Relaxed structures: In3Ga4P5As2

The amount of Sn in In3Ga4P5As2 was varied, by putting it in place of one In atom (site 3 of 3) in cells of 42 and 28 atoms. In each cell the atoms and the lattice relaxed.

Sn substituting for In (site 3 of 3) in In3Ga4P5As2 (Cm), 11.1% Sn, relaxed in PBE:
42
Lattice="-3.7538 0 9.2478 8.9187 -6.1374 0.0014 8.9187 6.1374 0.0014" pbc="T T T"
In 8.758 -2.066 0.126
In 17.682 0 0.112
In 8.758 2.066 0.126
P 13.879 -2.048 0.902
P 4.966 0 0.902
P 13.879 2.048 0.902
In 3.459 -2.029 1.312
Sn 12.377 0 1.3
In 3.459 2.029 1.312
P 7.871 -2.048 2.542
P -1.03 0 2.542
P 7.871 2.048 2.542
Ga 6.569 -4.104 2.733
Ga 6.553 0 2.721
Ga 6.569 4.104 2.733
As 2.308 -2.037 3.694
As 11.215 0 3.707
As 2.308 2.037 3.694
Ga 9.811 -2.075 3.981
Ga 0.9 0 4.003
Ga 9.811 2.075 3.981
P 5.475 -4.088 4.882
P 5.468 0 4.885
P 5.475 4.088 4.882
Ga 4.197 -2.045 5.316
Ga 13.143 0 5.312
Ga 4.197 2.045 5.316
P 9.036 -2.048 6.237
P 9.036 2.048 6.237
P 0.113 0 6.251
In 7.524 0 6.441
In 7.51 -4.094 6.471
In 7.51 4.094 6.471
P 3.212 -2.042 7.522
P 12.13 0 7.506
P 3.212 2.042 7.522
Ga 10.856 -2.039 7.809
Ga 1.931 0 7.833
Ga 10.856 2.039 7.809
As 6.576 -4.094 8.925
As 6.562 0 8.906
As 6.576 4.094 8.925

Sn substituting for In (site 3 of 3) in In3Ga4P5As2 (Cm), 11.1% Sn, relaxed in r2SCAN:
42
Lattice="-3.7108 0 9.1533 8.8213 -6.0704 0.0034 8.8213 6.0704 0.0034" pbc="T T T"
In 8.661 -2.042 0.127
In 17.488 0 0.117
In 8.661 2.042 0.127
P 13.738 -2.027 0.893
P 4.921 0 0.892
P 13.738 2.027 0.893
In 3.422 -2.007 1.299
Sn 12.246 0 1.291
In 3.422 2.007 1.299
P 7.79 -2.025 2.525
P -1.016 0 2.521
P 7.79 2.025 2.525
Ga 6.5 -4.058 2.707
Ga 6.485 0 2.696
Ga 6.5 4.058 2.707
As 2.28 -2.017 3.655
As 11.089 0 3.67
As 2.28 2.017 3.655
Ga 9.707 -2.05 3.95
Ga 9.707 2.05 3.95
Ga 0.896 0 3.964
P 5.409 -4.044 4.829
P 5.403 0 4.832
P 5.409 4.044 4.829
Ga 4.147 -2.022 5.256
Ga 12.992 0 5.254
Ga 4.147 2.022 5.256
P 8.939 -2.025 6.181
P 0.116 0 6.188
P 8.939 2.025 6.181
In 7.422 -4.05 6.41
In 7.434 0 6.382
In 7.422 4.05 6.41
P 3.181 -2.02 7.441
P 12.001 0 7.427
P 3.181 2.02 7.441
Ga 10.743 -2.018 7.73
Ga 10.743 2.018 7.73
Ga 1.915 0 7.752
As 6.506 -4.049 8.839
As 6.494 0 8.822
As 6.506 4.049 8.839

Sn substituting for In (site 3 of 3) in In3Ga4P5As2 (Cm), 16.7% Sn, relaxed in PBE:
28
Lattice="-0.0083 -8.1854 0.0024 8.9153 -2.0373 -0.0138 5.1497 2.0488 9.2703" pbc="T T T"
In 8.75 -6.117 0.113
In 8.748 -2.051 0.109
P 4.957 -8.195 0.89
P 4.967 -4.072 0.888
Sn 3.459 -6.13 1.316
In 3.437 -2.042 1.315
P 7.868 -6.132 2.536
P 7.867 -2.042 2.529
Ga 6.549 -8.176 2.731
Ga 6.553 -4.088 2.733
As 2.28 -6.143 3.728
As 2.298 -2.048 3.704
Ga 9.795 -6.113 3.994
Ga 9.792 -2.057 3.99
P 5.467 -4.088 4.892
P 5.462 0.002 4.881
Ga 4.203 -6.133 5.333
Ga 4.19 -2.045 5.324
P 9.015 -6.14 6.247
P 9.018 -2.032 6.246
In 7.512 -4.084 6.469
In 7.488 0.007 6.478
P 12.11 -8.172 7.516
P 12.12 -4.086 7.516
Ga 10.836 -6.124 7.821
Ga 10.843 -2.04 7.817
As 6.544 -4.094 8.931
As 6.554 0.002 8.934

Sn substituting for In (site 3 of 3) in In3Ga4P5As2 (Cm), 16.7% Sn, relaxed in r2SCAN:
28
Lattice="-0.012 -8.0969 0.0035 8.8185 -2.0112 -0.0194 5.089 2.0277 9.1652" pbc="T T T"
In 8.654 -6.05 0.108
In 8.653 -2.023 0.103
P 4.909 -8.115 0.871
P 4.924 -4.013 0.869
Sn 3.433 -6.059 1.308
In 3.397 -2.017 1.297
P 7.778 -6.063 2.509
P 7.785 -2.017 2.503
Ga 6.476 -8.088 2.695
Ga 6.481 -4.037 2.697
As 2.238 -6.076 3.688
As 2.264 -2.027 3.66
Ga 9.683 -6.044 3.951
Ga 9.686 -2.03 3.95
P 5.396 -4.042 4.828
P 5.392 0.003 4.815
Ga 4.143 -6.065 5.261
Ga 4.134 -2.022 5.256
P 8.909 -6.067 6.178
P 8.915 -2.01 6.178
In 7.412 -4.035 6.406
In 7.398 0.011 6.403
P 11.976 -8.079 7.415
P 11.983 -4.038 7.421
Ga 10.717 -6.057 7.727
Ga 10.726 -2.009 7.722
As 6.47 -4.051 8.843
As 6.475 0.002 8.832
